Relaxed structures: MgRh6Ni

In MgRh6Ni, every Ni atom was replaced by Cu, Pd or Pt. Each began in the structure of MgRh6Ni, and the atoms and the lattice relaxed within its symmetry.

MgRh6Pt (C2/m), held on the lattice of MgRh6Ni, relaxed in PBEsol (GPAW):
{"group": "C2/m", "cell": {"a": 8.449, "b": 3.772, "c": 7.569, "beta": 116.62}, "sites": [["Mg", "2a", 0, 0, 0], ["Pt", "2c", 0, 0, 0.5], ["Rh", "4i", 0.0013, 0.5, 0.7487], ["Rh", "4i", 0.2471, 0, 0.3713], ["Rh", "4i", 0.2497, 0.5, 0.1233]]}
